Relaxed structures: Ag2TeS3

The amount of Se in Ag2TeS3 was varied, by putting it in place of one S atom (site 3 of 3) in cells of 48 and 12 atoms. In each cell the atoms and the lattice relaxed.

Se substituting for S (site 3 of 3) in Ag2TeS3 (Cc), 4.17% Se, relaxed in HSE06:
48
Lattice="-6.8381 5.8324 7.4947 -6.8437 -5.8518 7.505 6.8986 -5.8447 7.1606" pbc="T T T"
Ag -1.671 -0.534 3.63
Ag 1.597 -2.461 3.825
S -1.099 0.371 6.003
S -4.859 -1.518 6.352
S -1.13 -3.224 6.518
S -4.597 2.609 6.642
Ag 0.079 -5.333 7.243
Te -0.06 -1.301 7.326
Ag -3.337 0.518 7.34
Ag -6.784 -5.313 7.449
Ag 3.337 -3.38 7.445
Ag -3.54 -3.382 7.492
Ag -6.971 2.446 7.715
S 0.66 -6.23 9.612
S -2.8 -0.387 9.714
S -6.265 -6.233 9.819
S 3.763 -4.307 9.833
Se -3.038 -4.312 9.963
S -6.546 1.521 10.094
S 0.594 -2.635 10.153
S -6.321 -2.632 10.371
Te 1.678 -4.555 10.949
Ag -1.55 -6.439 10.986
Ag -5.042 -0.548 11.047
Te -1.764 1.281 11.041
Ag 1.612 -8.325 11.149
Te -5.244 -4.56 11.157
Te -8.635 1.276 11.209
Ag -1.745 -2.407 11.293
Ag -8.695 -2.471 11.429
S -1.069 -5.48 13.345
S -4.495 0.364 13.424
S -11.397 0.339 13.581
S -4.815 -7.387 13.714
S -1.377 -1.54 13.67
S -8.271 -1.553 13.81
S -1.122 -9.064 13.897
S -4.572 -3.224 13.978
Te -0.027 -7.143 14.675
Ag -3.324 -5.324 14.656
Te -3.479 -1.306 14.768
Te -10.359 -1.317 14.931
Ag -6.955 -3.392 15.037
S -2.763 -6.235 17.03
S -6.527 -4.331 17.413
S -2.838 -2.652 17.593
S -9.698 -2.648 17.774
Ag -5.006 -6.389 18.355

Se substituting for S (site 3 of 3) in Ag2TeS3 (Cc), 4.17% Se, relaxed in PBEsol:
48
Lattice="-6.5869 5.6781 6.7637 -6.5921 -5.7104 6.7838 7.0312 -5.7035 6.824" pbc="T T T"
S 0.662 -0.542 2.097
Ag -1.625 -0.591 3.311
Ag 1.709 -2.559 3.606
S -0.914 0.526 5.474
S -4.63 -1.396 5.737
S -0.921 -3.08 5.954
S -4.363 2.6 5.969
Ag 0.192 -5.133 6.713
Ag -3.191 0.557 6.685
Ag -3.273 -3.116 6.856
Te -6.737 -1.15 6.936
Te 0.083 -1.144 6.931
Ag 3.529 -3.143 7.014
Ag -6.676 2.524 6.973
S 0.929 -6.248 8.864
S -2.515 -0.552 8.864
Se -2.69 -4.302 9.124
S 4.036 -4.294 9.209
S -6.191 1.386 9.166
S 0.908 -2.638 9.349
S -5.963 -2.644 9.392
Ag -4.789 -0.604 10.104
Ag -1.301 -6.39 10.151
Te -4.939 -4.582 10.342
Te 1.903 -4.571 10.338
Te -8.322 1.106 10.302
Te -1.518 1.104 10.332
Ag 1.923 -8.285 10.396
Ag -8.282 -2.57 10.385
Ag -1.374 -2.464 10.398
S -10.924 0.486 12.241
S -0.699 -5.197 12.291
S -4.088 0.505 12.272
S -4.378 -7.127 12.579
S -7.806 -1.441 12.581
S -0.963 -1.434 12.626
S -0.737 -8.786 12.814
S -4.153 -3.091 12.793
Ag 0.424 -10.824 13.535
Ag -2.986 -5.135 13.493
Te -9.941 -1.175 13.722
Te -3.111 -1.166 13.744
Ag -6.477 -3.155 13.783
S -2.275 -6.263 15.655
S -5.985 -4.324 15.959
S -9.143 -2.677 16.175
S -2.331 -2.666 16.187
Ag -4.559 -6.293 16.883

Se substituting for S (site 3 of 3) in Ag2TeS3 (Cc), 4.17% Se, relaxed in r2SCAN:
48
Lattice="-6.7634 5.7842 7.3071 -6.7699 -5.8041 7.3167 6.9299 -5.7959 7.0782" pbc="T T T"
Ag -1.661 -0.585 3.558
Ag 1.623 -2.532 3.813
S -1.053 0.455 5.844
S -4.774 -1.465 6.179
S -1.078 -3.152 6.366
S -4.542 2.625 6.467
Ag 0.106 -5.236 7.115
Te -0.018 -1.219 7.21
Ag -3.294 0.562 7.182
Ag -3.464 -3.262 7.364
Ag 3.386 -3.257 7.376
Ag -6.891 2.515 7.566
S 0.731 -6.264 9.396
S -2.728 -0.466 9.476
S -6.174 -6.266 9.556
Se -2.921 -4.319 9.738
S 3.855 -4.311 9.664
S -6.428 1.47 9.848
S 0.672 -2.654 9.943
S -6.23 -2.654 10.12
Ag -1.469 -6.456 10.785
Te 1.742 -4.584 10.776
Ag -4.973 -0.594 10.818
Te -1.694 1.198 10.847
Te -5.153 -4.59 10.931
Ag 1.686 -8.352 10.999
Te -8.542 1.196 10.961
Ag -1.641 -2.461 11.1
Ag -8.582 -2.543 11.203
S -0.97 -5.352 13.054
S -4.384 0.447 13.107
S -11.266 0.418 13.213
S -4.673 -7.282 13.413
S -1.245 -1.486 13.394
S -8.124 -1.501 13.485
S -1.023 -8.944 13.62
S -4.463 -3.151 13.673
Ag 0.196 -11.013 14.347
Te 0.067 -7.015 14.427
Ag -3.228 -5.223 14.369
Te -3.373 -1.226 14.492
Te -10.241 -1.245 14.603
Ag -6.821 -3.269 14.755
S -2.63 -6.268 16.655
S -6.358 -4.338 17.028
S -2.71 -2.674 17.235
S -9.548 -2.673 17.365
Ag -4.877 -6.383 17.984

Se substituting for S (site 3 of 3) in Ag2TeS3 (Cc), 16.7% Se, relaxed in HSE06:
12
Lattice="3.4475 -5.8707 -0.0567 3.4703 5.8852 -0.1001 -3.4123 -0.0331 7.4365" pbc="T T T"
Te 3.339 -1.307 -0.048
Ag 3.32 2.477 -0.019
S 0.612 -0.378 2.315
Se 3.841 1.543 2.471
S 4.004 -2.64 2.805
Te 1.626 1.299 3.649
Ag 1.866 5.274 3.571
Ag 1.64 -2.408 3.889
S -1.118 0.316 6.049
S 2.025 -1.528 6.271
S 2.338 2.615 6.475
Ag 0.076 -5.374 7.325

Se substituting for S (site 3 of 3) in Ag2TeS3 (Cc), 16.7% Se, relaxed in PBEsol:
12
Lattice="3.4124 -5.7295 0.0748 3.4353 5.7451 -0.0199 -3.1646 -0.0673 6.7699" pbc="T T T"
Ag 3.307 2.618 0.071
Te 3.237 -1.144 0.225
S 0.692 -0.562 2.08
Se 3.946 1.383 2.334
S 0.694 3.045 2.561
Ag 1.885 5.026 3.37
Te 1.687 1.105 3.543
Ag 1.794 -2.493 3.623
S -0.921 0.445 5.525
S 2.215 -1.414 5.838
S -0.924 -3.149 5.996
Ag 0.184 -5.189 6.795

Se substituting for S (site 3 of 3) in Ag2TeS3 (Cc), 16.7% Se, relaxed in r2SCAN:
12
Lattice="3.4364 -5.8269 -0.0257 3.4626 5.8435 -0.069 -3.3402 -0.0346 7.2599" pbc="T T T"
Te 3.308 -1.231 0.011
Ag 3.319 2.549 0.038
S 0.633 -0.458 2.235
Se 3.89 1.49 2.436
S 0.586 3.161 2.792
Ag 1.881 5.171 3.536
Te 1.647 1.219 3.609
Ag 1.678 -2.464 3.857
S -1.067 0.396 5.891
S 2.095 -1.469 6.154
S -1.077 -3.203 6.414
Ag 0.101 -5.283 7.188
